Relaxed structures: NaCu2LaP2

In NaCu2LaP2, every P atom was replaced by As or Sb. Each began in the structure of NaCu2LaP2, and the atoms and the lattice relaxed within its symmetry.

NaCu2LaAs2 (P-3m1), relaxed in PBEsol (VASP):
{"group": "P-3m1", "cell": {"a": 4.175, "c": 7.948}, "sites": [["As", "2d", "1/3", "2/3", 0.7418], ["Cu", "2d", "1/3", "2/3", 0.2415], ["La", "1b", 0, 0, 0.5], ["Na", "1a", 0, 0, 0]]}

NaCu2LaSb2 (P-3m1), relaxed in PBEsol (VASP):
{"group": "P-3m1", "cell": {"a": 4.439, "c": 8.14}, "sites": [["Cu", "2d", "1/3", "2/3", 0.2501], ["La", "1b", 0, 0, 0.5], ["Na", "1a", 0, 0, 0], ["Sb", "2d", "1/3", "2/3", 0.7479]]}

NaCu2LaAs2 (P-3m1), held on the lattice of NaCu2LaP2, relaxed in r2SCAN (VASP):
{"group": "P-3m1", "cell": {"a": 4.056, "c": 7.991}, "sites": [["As", "2d", "1/3", "2/3", 0.7499], ["Cu", "2d", "1/3", "2/3", 0.2313], ["La", "1b", 0, 0, 0.5], ["Na", "1a", 0, 0, 0]]}

NaCu2LaAs2 (P-3m1), held on the lattice of NaCu2LaP2, relaxed in PBEsol (VASP):
{"group": "P-3m1", "cell": {"a": 4.025, "c": 7.94}, "sites": [["As", "2d", "1/3", "2/3", 0.7478], ["Cu", "2d", "1/3", "2/3", 0.2339], ["La", "1b", 0, 0, 0.5], ["Na", "1a", 0, 0, 0]]}
